Relaxed structures: K2Sn2S5

In K2Sn2S5, one S atom in 20 (site 1 of 3) was replaced by Cl, As or Se. All runs used one cell of 36 atoms, in which the atoms and the lattice relaxed.

K2Sn2S5 (C2/c), relaxed in r2SCAN:
{"group": "C2/c", "cell": {"a": 11.126, "b": 7.835, "c": 11.678, "beta": 108.3}, "sites": [["K", "8f", 0.2196, 0.166, 0.817], ["S", "4e", 0, 0.1833, 0.25], ["S", "8f", 0.0181, 0.3679, 0.6171], ["S", "8f", 0.1965, 0.0512, 0.538], ["Sn", "8f", 0.0938, 0.3436, 0.4422]]}

K2Sn2S5 (C2/c), relaxed in PBEsol:
{"group": "C2/c", "cell": {"a": 11.042, "b": 7.799, "c": 11.515, "beta": 107.88}, "sites": [["K", "8f", 0.2212, 0.1665, 0.8176], ["S", "4e", 0, 0.1787, 0.25], ["S", "8f", 0.0179, 0.3681, 0.6202], ["S", "8f", 0.195, 0.0502, 0.5387], ["Sn", "8f", 0.0939, 0.3432, 0.4419]]}

K2Sn2S5 (C2/c), relaxed in HSE03:
{"group": "C2/c", "cell": {"a": 11.182, "b": 7.955, "c": 11.615, "beta": 108.28}, "sites": [["K", "8f", 0.2173, 0.1679, 0.8163], ["S", "4e", 0, 0.1906, 0.25], ["S", "8f", 0.015, 0.3671, 0.6147], ["S", "8f", 0.1964, 0.0552, 0.5363], ["Sn", "8f", 0.0944, 0.3464, 0.4425]]}

Cl substituting for S (site 1 of 3) in K2Sn2S5 (C2/c), 1 in 20, spin-polarized, relaxed in r2SCAN:
{"group": "C2", "cell": {"a": 23.104, "b": 7.774, "c": 11.047, "beta": 99.34}, "sites": [["Cl", "2b", 0, 0.4256, 0.5], ["K", "4c", 0.031, 0.2819, 0.8146], ["K", "4c", 0.0343, 0.7966, 0.3202], ["K", "4c", 0.2168, 0.9677, 0.4333], ["K", "4c", 0.2176, 0.4617, 0.9323], ["S", "2a", 0, 0.9385, 0], ["S", "4c", 0.0661, 0.4933, 0.0876], ["S", "4c", 0.0686, 0.0081, 0.5908], ["S", "4c", 0.1053, 0.6707, 0.7972], ["S", "4c", 0.1087, 0.1821, 0.3065], ["S", "4c", 0.1421, 0.0738, 0.9457], ["S", "4c", 0.1489, 0.5858, 0.4461], ["S", "4c", 0.1821, 0.7552, 0.156], ["S", "4c", 0.196, 0.2362, 0.6655], ["S", "4c", 0.2492, 0.3031, 0.2422], ["Sn", "4c", 0.0945, 0.7782, 0.9988], ["Sn", "4c", 0.1085, 0.2926, 0.5128], ["Sn", "4c", 0.1552, 0.4688, 0.2442], ["Sn", "4c", 0.1554, 0.962, 0.7484]]}

Cl substituting for S (site 1 of 3) in K2Sn2S5 (C2/c), 1 in 20, spin-polarized, relaxed in PBEsol:
{"group": "C2", "cell": {"a": 22.837, "b": 7.746, "c": 10.975, "beta": 100.02}, "sites": [["Cl", "2a", 0, 0.1783, 0], ["K", "4c", 0.0313, 0.0318, 0.3144], ["K", "4c", 0.0347, 0.5478, 0.8183], ["K", "4c", 0.2167, 0.7161, 0.9362], ["K", "4c", 0.2171, 0.213, 0.4329], ["S", "2b", 0, 0.6929, 0.5], ["S", "4c", 0.0649, 0.2422, 0.585], ["S", "4c", 0.067, 0.7584, 0.0884], ["S", "4c", 0.1043, 0.4212, 0.2949], ["S", "4c", 0.1085, 0.9299, 0.804], ["S", "4c", 0.143, 0.8247, 0.4478], ["S", "4c", 0.1489, 0.3361, 0.9471], ["S", "4c", 0.1837, 0.5053, 0.6582], ["S", "4c", 0.1973, 0.9879, 0.1687], ["S", "4c", 0.2495, 0.0492, 0.7444], ["Sn", "4c", 0.0943, 0.5287, 0.4985], ["Sn", "4c", 0.1085, 0.0418, 0.0116], ["Sn", "4c", 0.1553, 0.7123, 0.2487], ["Sn", "4c", 0.1554, 0.2182, 0.744]]}

Cl substituting for S (site 1 of 3) in K2Sn2S5 (C2/c), 1 in 20, spin-polarized, relaxed in HSE06:
{"group": "C2", "cell": {"a": 23.032, "b": 7.884, "c": 11.087, "beta": 99.58}, "sites": [["Cl", "2b", 0, 0.4097, 0.5], ["K", "4c", 0.03, 0.2813, 0.8157], ["K", "4c", 0.0339, 0.7994, 0.3216], ["K", "4c", 0.2168, 0.9646, 0.4338], ["K", "4c", 0.2187, 0.4655, 0.9296], ["S", "2a", 0, 0.9303, 0], ["S", "4c", 0.0674, 0.4922, 0.0859], ["S", "4c", 0.0706, 0.006, 0.5881], ["S", "4c", 0.1059, 0.6749, 0.798], ["S", "4c", 0.1108, 0.1857, 0.3068], ["S", "4c", 0.1405, 0.0696, 0.9454], ["S", "4c", 0.1479, 0.5823, 0.4445], ["S", "4c", 0.181, 0.756, 0.1568], ["S", "4c", 0.1952, 0.2386, 0.6681], ["S", "4c", 0.2494, 0.3115, 0.2416], ["Sn", "4c", 0.0945, 0.7749, 0.9981], ["Sn", "4c", 0.1093, 0.2907, 0.5117], ["Sn", "4c", 0.1553, 0.9654, 0.7494], ["Sn", "4c", 0.1553, 0.4716, 0.2441]]}

Cl substituting for S (site 1 of 3) in K2Sn2S5 (C2/c), 1 in 20, spin-polarized, relaxed in HSE03:
{"group": "C2", "cell": {"a": 23.022, "b": 7.887, "c": 11.116, "beta": 99.62}, "sites": [["Cl", "2b", 0, 0.4135, 0.5], ["K", "4c", 0.0302, 0.2813, 0.8168], ["K", "4c", 0.034, 0.7996, 0.3215], ["K", "4c", 0.2168, 0.9658, 0.4335], ["K", "4c", 0.2185, 0.4639, 0.9295], ["S", "2a", 0, 0.9312, 0], ["S", "4c", 0.0674, 0.4917, 0.0853], ["S", "4c", 0.0704, 0.0067, 0.5887], ["S", "4c", 0.1058, 0.6754, 0.7981], ["S", "4c", 0.1102, 0.1852, 0.3063], ["S", "4c", 0.1412, 0.0702, 0.9451], ["S", "4c", 0.148, 0.5814, 0.4445], ["S", "4c", 0.181, 0.7563, 0.1578], ["S", "4c", 0.1954, 0.2381, 0.6671], ["S", "4c", 0.2492, 0.3101, 0.2416], ["Sn", "4c", 0.0946, 0.7755, 0.9983], ["Sn", "4c", 0.1092, 0.29, 0.5111], ["Sn", "4c", 0.1553, 0.4712, 0.2439], ["Sn", "4c", 0.1555, 0.9652, 0.7495]]}

As substituting for S (site 1 of 3) in K2Sn2S5 (C2/c), 1 in 20, spin-polarized, relaxed in r2SCAN:
{"group": "C2", "cell": {"a": 22.474, "b": 7.882, "c": 11.188, "beta": 99.8}, "sites": [["As", "2a", 0, 0.2259, 0], ["K", "4c", 0.0338, 0.0339, 0.3235], ["K", "4c", 0.0372, 0.5612, 0.8069], ["K", "4c", 0.2158, 0.2031, 0.4361], ["K", "4c", 0.2166, 0.7125, 0.935], ["S", "2b", 0, 0.6851, 0.5], ["S", "4c", 0.067, 0.7391, 0.0851], ["S", "4c", 0.0671, 0.2398, 0.5847], ["S", "4c", 0.1049, 0.4208, 0.3001], ["S", "4c", 0.1055, 0.9331, 0.8073], ["S", "4c", 0.1444, 0.816, 0.4452], ["S", "4c", 0.1455, 0.3305, 0.9465], ["S", "4c", 0.183, 0.5064, 0.6633], ["S", "4c", 0.1861, 0.0005, 0.1657], ["S", "4c", 0.2492, 0.0559, 0.7486], ["Sn", "4c", 0.0962, 0.5249, 0.4995], ["Sn", "4c", 0.0968, 0.0323, 0.0094], ["Sn", "4c", 0.1542, 0.221, 0.7497], ["Sn", "4c", 0.1544, 0.7136, 0.2461]]}

As substituting for S (site 1 of 3) in K2Sn2S5 (C2/c), 1 in 20, spin-polarized, relaxed in PBEsol:
{"group": "C2", "cell": {"a": 22.177, "b": 7.851, "c": 11.104, "beta": 100.2}, "sites": [["As", "2a", 0, 0.2343, 0], ["K", "4c", 0.0345, 0.0355, 0.3207], ["K", "4c", 0.0371, 0.563, 0.8035], ["K", "4c", 0.2152, 0.2007, 0.4378], ["K", "4c", 0.2166, 0.7139, 0.9368], ["S", "2b", 0, 0.6887, 0.5], ["S", "4c", 0.0654, 0.7378, 0.0828], ["S", "4c", 0.0655, 0.2388, 0.5824], ["S", "4c", 0.1046, 0.419, 0.2976], ["S", "4c", 0.1048, 0.933, 0.807], ["S", "4c", 0.1439, 0.3336, 0.9481], ["S", "4c", 0.1449, 0.8154, 0.4463], ["S", "4c", 0.1843, 0.5057, 0.6651], ["S", "4c", 0.1875, 0.0001, 0.1672], ["S", "4c", 0.2488, 0.0514, 0.7512], ["Sn", "4c", 0.0958, 0.0333, 0.0109], ["Sn", "4c", 0.0961, 0.5241, 0.4988], ["Sn", "4c", 0.1536, 0.2208, 0.7506], ["Sn", "4c", 0.1545, 0.7123, 0.2454]]}

As substituting for S (site 1 of 3) in K2Sn2S5 (C2/c), 1 in 20, spin-polarized, relaxed in HSE06:
{"group": "C2", "cell": {"a": 22.387, "b": 7.973, "c": 11.25, "beta": 100.11}, "sites": [["As", "2b", 0, 0.4693, 0.5], ["K", "4c", 0.033, 0.2841, 0.8264], ["K", "4c", 0.0372, 0.8133, 0.3091], ["K", "4c", 0.2162, 0.4519, 0.9339], ["K", "4c", 0.217, 0.9603, 0.434], ["S", "2a", 0, 0.9282, 0], ["S", "4c", 0.0682, 0.9887, 0.5842], ["S", "4c", 0.0686, 0.4883, 0.083], ["S", "4c", 0.1055, 0.675, 0.8013], ["S", "4c", 0.1064, 0.1857, 0.3081], ["S", "4c", 0.1436, 0.0631, 0.9445], ["S", "4c", 0.1449, 0.577, 0.445], ["S", "4c", 0.1817, 0.758, 0.1649], ["S", "4c", 0.1851, 0.2514, 0.6671], ["S", "4c", 0.2492, 0.3127, 0.2481], ["Sn", "4c", 0.0963, 0.7724, 0.9992], ["Sn", "4c", 0.0971, 0.2788, 0.5085], ["Sn", "4c", 0.1543, 0.4736, 0.2498], ["Sn", "4c", 0.1544, 0.9668, 0.7472]]}

As substituting for S (site 1 of 3) in K2Sn2S5 (C2/c), 1 in 20, spin-polarized, relaxed in HSE03:
{"group": "C2", "cell": {"a": 22.404, "b": 7.981, "c": 11.259, "beta": 100.14}, "sites": [["As", "2a", 0, 0.2198, 0], ["K", "4c", 0.033, 0.0341, 0.3264], ["K", "4c", 0.0372, 0.5635, 0.809], ["K", "4c", 0.2162, 0.2017, 0.4338], ["K", "4c", 0.217, 0.7107, 0.9339], ["S", "2b", 0, 0.6784, 0.5], ["S", "4c", 0.0681, 0.7388, 0.0841], ["S", "4c", 0.0685, 0.2383, 0.5828], ["S", "4c", 0.1055, 0.4249, 0.3013], ["S", "4c", 0.1064, 0.9357, 0.8082], ["S", "4c", 0.1436, 0.8131, 0.4444], ["S", "4c", 0.1448, 0.3273, 0.945], ["S", "4c", 0.1817, 0.5079, 0.665], ["S", "4c", 0.1852, 0.0012, 0.1671], ["S", "4c", 0.2492, 0.0624, 0.7482], ["Sn", "4c", 0.0963, 0.5224, 0.4992], ["Sn", "4c", 0.0971, 0.029, 0.0086], ["Sn", "4c", 0.1542, 0.2235, 0.7498], ["Sn", "4c", 0.1544, 0.7166, 0.2471]]}

Se substituting for S (site 1 of 3) in K2Sn2S5 (C2/c), 1 in 20, relaxed in r2SCAN:
{"group": "C2", "cell": {"a": 22.609, "b": 7.836, "c": 11.138, "beta": 99.88}, "sites": [["K", "4c", 0.0329, 0.2905, 0.8148], ["K", "4c", 0.0345, 0.7963, 0.3119], ["K", "4c", 0.2164, 0.9566, 0.4364], ["K", "4c", 0.2168, 0.4603, 0.9352], ["S", "2a", 0, 0.9406, 0], ["S", "4c", 0.0666, 0.4931, 0.0847], ["S", "4c", 0.0672, 0.9924, 0.5837], ["S", "4c", 0.1056, 0.6756, 0.802], ["S", "4c", 0.1073, 0.1758, 0.302], ["S", "4c", 0.1434, 0.0737, 0.9466], ["S", "4c", 0.1458, 0.574, 0.4465], ["S", "4c", 0.1836, 0.7569, 0.1638], ["S", "4c", 0.1852, 0.2537, 0.6656], ["S", "4c", 0.2499, 0.8073, 0.7524], ["Se", "2b", 0, 0.4546, 0.5], ["Sn", "4c", 0.096, 0.7809, 0.0016], ["Sn", "4c", 0.0985, 0.2799, 0.5024], ["Sn", "4c", 0.154, 0.9668, 0.7479], ["Sn", "4c", 0.1546, 0.4687, 0.2466]]}

Se substituting for S (site 1 of 3) in K2Sn2S5 (C2/c), 1 in 20, relaxed in PBEsol:
{"group": "C2", "cell": {"a": 22.369, "b": 7.8, "c": 11.062, "beta": 100.45}, "sites": [["K", "4c", 0.0332, 0.2911, 0.8133], ["K", "4c", 0.0349, 0.7972, 0.3102], ["K", "4c", 0.2161, 0.9559, 0.438], ["K", "4c", 0.2164, 0.4599, 0.9364], ["S", "2a", 0, 0.945, 0], ["S", "4c", 0.0651, 0.4929, 0.083], ["S", "4c", 0.0656, 0.9927, 0.5821], ["S", "4c", 0.105, 0.6745, 0.8], ["S", "4c", 0.1069, 0.1749, 0.3005], ["S", "4c", 0.1438, 0.0745, 0.9482], ["S", "4c", 0.1461, 0.5752, 0.4481], ["S", "4c", 0.1851, 0.7566, 0.1653], ["S", "4c", 0.1867, 0.2535, 0.6674], ["S", "4c", 0.2499, 0.8026, 0.7521], ["Se", "2b", 0, 0.4596, 0.5], ["Sn", "4c", 0.0958, 0.7809, 0.0011], ["Sn", "4c", 0.0983, 0.2804, 0.5023], ["Sn", "4c", 0.154, 0.9665, 0.7481], ["Sn", "4c", 0.1547, 0.4683, 0.2468]]}

Se substituting for S (site 1 of 3) in K2Sn2S5 (C2/c), 1 in 20, relaxed in HSE06:
{"group": "C2", "cell": {"a": 22.499, "b": 7.944, "c": 11.187, "beta": 100.14}, "sites": [["K", "4c", 0.0324, 0.2922, 0.8165], ["K", "4c", 0.0341, 0.7975, 0.3139], ["K", "4c", 0.2165, 0.9539, 0.4354], ["K", "4c", 0.2173, 0.4595, 0.9331], ["S", "2a", 0, 0.9329, 0], ["S", "4c", 0.068, 0.4916, 0.0828], ["S", "4c", 0.0686, 0.9916, 0.5822], ["S", "4c", 0.1064, 0.6796, 0.8028], ["S", "4c", 0.1083, 0.1796, 0.3031], ["S", "4c", 0.1424, 0.0699, 0.9458], ["S", "4c", 0.1451, 0.5702, 0.4456], ["S", "4c", 0.1822, 0.7582, 0.1656], ["S", "4c", 0.1841, 0.2548, 0.6674], ["S", "4c", 0.2499, 0.8147, 0.753], ["Se", "2b", 0, 0.4475, 0.5], ["Sn", "4c", 0.096, 0.7779, 0.001], ["Sn", "4c", 0.0987, 0.2772, 0.502], ["Sn", "4c", 0.1539, 0.97, 0.7486], ["Sn", "4c", 0.1545, 0.4716, 0.247]]}

Se substituting for S (site 1 of 3) in K2Sn2S5 (C2/c), 1 in 20, relaxed in HSE03:
{"group": "C2", "cell": {"a": 22.52, "b": 7.952, "c": 11.196, "beta": 100.19}, "sites": [["K", "4c", 0.0324, 0.0421, 0.3166], ["K", "4c", 0.0341, 0.5475, 0.814], ["K", "4c", 0.2166, 0.7039, 0.9353], ["K", "4c", 0.2173, 0.2096, 0.433], ["S", "2b", 0, 0.6832, 0.5], ["S", "4c", 0.0679, 0.2417, 0.5827], ["S", "4c", 0.0685, 0.7416, 0.0821], ["S", "4c", 0.1064, 0.4295, 0.3027], ["S", "4c", 0.1083, 0.9295, 0.803], ["S", "4c", 0.1424, 0.82, 0.4458], ["S", "4c", 0.1451, 0.3203, 0.9456], ["S", "4c", 0.1823, 0.5081, 0.6657], ["S", "4c", 0.1842, 0.0047, 0.1675], ["S", "4c", 0.2499, 0.5645, 0.2529], ["Se", "2a", 0, 0.1978, 0], ["Sn", "4c", 0.0961, 0.528, 0.501], ["Sn", "4c", 0.0987, 0.0273, 0.002], ["Sn", "4c", 0.1539, 0.7198, 0.2486], ["Sn", "4c", 0.1545, 0.2214, 0.747]]}
